Relaxed structures: Cs2HfCl6

One point defect at a time was put into Cs2HfCl6: Cs vacancy; Hf vacancy. The perfect cell has 36 atoms. Its lattice was held, and the atoms relaxed.

A neutral Cs vacancy in Cs2HfCl6 (Fm-3m), 36-atom cell, spin-polarized, relaxed in PBEsol (GPAW):
{"group": "P-43m", "cell": {"a": 10.302}, "sites": [["Cl", "12i", 0.0129, 0.249, 0.249], ["Cl", "12i", 0.2474, 0.2474, 0.4875], ["Cs", "1a", 0, 0, 0], ["Cs", "3c", 0, 0.5, 0.5], ["Cs", "3d", 0, 0, 0.5], ["Hf", "4e", 0.2522, 0.2522, 0.2522]]}

A neutral Hf vacancy in Cs2HfCl6 (Fm-3m), 36-atom cell, spin-polarized, relaxed in PBEsol (GPAW):
{"group": "C2/m", "cell": {"a": 14.57, "b": 14.57, "c": 10.302, "beta": 90.0}, "sites": [["Cl", "4i", 0.0055, 0, 0.7627], ["Cl", "4i", 0.0475, 0.5, 0.8548], ["Cl", "8j", 0.1182, 0.119, 0.0036], ["Cl", "8j", 0.129, 0.3737, 0.9846], ["Cl", "8j", 0.13, 0.1329, 0.5044], ["Cl", "8j", 0.1321, 0.3703, 0.5057], ["Cl", "8j", 0.2445, 0.2523, 0.263], ["Cs", "4i", 0.2358, 0, 0.2558], ["Cs", "4i", 0.2445, 0.5, 0.2369], ["Cs", "8j", 0.0022, 0.2519, 0.7554], ["Hf", "2a", 0, 0, 0], ["Hf", "4f", 0.25, 0.25, 0.5]]}
